Relaxed structures: CsMg2Hg2As3

In CsMg2Hg2As3, a fraction x of the Cs atoms was replaced by Rb. Every composition used one cell of 16 atoms with 2 of these sites, and the atoms and the lattice relaxed.

CsMg2Hg2As3 (Pmmm), relaxed in HSE06 (VASP):
{"group": "Pmmm", "cell": {"a": 4.464, "b": 4.499, "c": 10.985}, "sites": [["As", "1c", 0, 0, 0.5], ["As", "2t", 0.5, 0.5, 0.2069], ["Cs", "1a", 0, 0, 0], ["Hg", "2r", 0, 0.5, 0.3356], ["Mg", "2s", 0.5, 0, 0.3441]]}

CsMg2Hg2As3 (Pmmm), relaxed in SG4 (VASP):
{"group": "Pmmm", "cell": {"a": 4.427, "b": 4.443, "c": 10.713}, "sites": [["As", "1c", 0, 0, 0.5], ["As", "2t", 0.5, 0.5, 0.197], ["Cs", "1a", 0, 0, 0], ["Hg", "2r", 0, 0.5, 0.3323], ["Mg", "2s", 0.5, 0, 0.3408]]}

CsRbMg4Hg4As6 (Fmmm), relaxed in PBEsol (VASP):
{"group": "Fmmm", "cell": {"a": 8.855, "b": 8.883, "c": 21.237}, "sites": [["As", "8i", 0, 0, 0.2496], ["As", "16j", 0.25, 0.25, 0.0965], ["Cs", "4b", 0, 0, 0.5], ["Hg", "16m", 0, 0.2497, 0.165], ["Mg", "16n", 0.2495, 0, 0.3307], ["Rb", "4a", 0, 0, 0]]}

CsRbMg4Hg4As6 (Fmmm), relaxed in r2SCAN (VASP):
{"group": "Fmmm", "cell": {"a": 8.905, "b": 8.946, "c": 21.67}, "sites": [["As", "8i", 0, 0, 0.2496], ["As", "16j", 0.25, 0.25, 0.1001], ["Cs", "4b", 0, 0, 0.5], ["Hg", "16m", 0, 0.2498, 0.1659], ["Mg", "16n", 0.2497, 0, 0.3292], ["Rb", "4a", 0, 0, 0]]}

CsRbMg4Hg4As6 (Fmmm), relaxed in SG4 (VASP):
{"group": "Fmmm", "cell": {"a": 8.845, "b": 8.872, "c": 21.178}, "sites": [["As", "8i", 0, 0, 0.2496], ["As", "16j", 0.25, 0.25, 0.0964], ["Cs", "4b", 0, 0, 0.5], ["Hg", "16m", 0, 0.2498, 0.1652], ["Mg", "16n", 0.2495, 0, 0.3306], ["Rb", "4a", 0, 0, 0]]}

RbMg2Hg2As3 (Pmmm), relaxed in HSE06 (VASP):
{"group": "Pmmm", "cell": {"a": 4.445, "b": 4.475, "c": 10.746}, "sites": [["As", "1c", 0, 0, 0.5], ["As", "2t", 0.5, 0.5, 0.1981], ["Hg", "2r", 0, 0.5, 0.3313], ["Mg", "2s", 0.5, 0, 0.3402], ["Rb", "1a", 0, 0, 0]]}

RbMg2Hg2As3 (Pmmm), relaxed in PBEsol (VASP):
{"group": "Pmmm", "cell": {"a": 4.417, "b": 4.43, "c": 10.49}, "sites": [["As", "1c", 0, 0, 0.5], ["As", "2t", 0.5, 0.5, 0.188], ["Hg", "2r", 0, 0.5, 0.328], ["Mg", "2s", 0.5, 0, 0.3364], ["Rb", "1a", 0, 0, 0]]}

RbMg2Hg2As3 (Pmmm), relaxed in r2SCAN (VASP):
{"group": "Pmmm", "cell": {"a": 4.44, "b": 4.459, "c": 10.695}, "sites": [["As", "1c", 0, 0, 0.5], ["As", "2t", 0.5, 0.5, 0.195], ["Hg", "2r", 0, 0.5, 0.3293], ["Mg", "2s", 0.5, 0, 0.3392], ["Rb", "1a", 0, 0, 0]]}

RbMg2Hg2As3 (Pmmm), relaxed in SG4 (VASP):
{"group": "Pmmm", "cell": {"a": 4.413, "b": 4.425, "c": 10.467}, "sites": [["As", "1c", 0, 0, 0.5], ["As", "2t", 0.5, 0.5, 0.1879], ["Hg", "2r", 0, 0.5, 0.3283], ["Mg", "2s", 0.5, 0, 0.3366], ["Rb", "1a", 0, 0, 0]]}
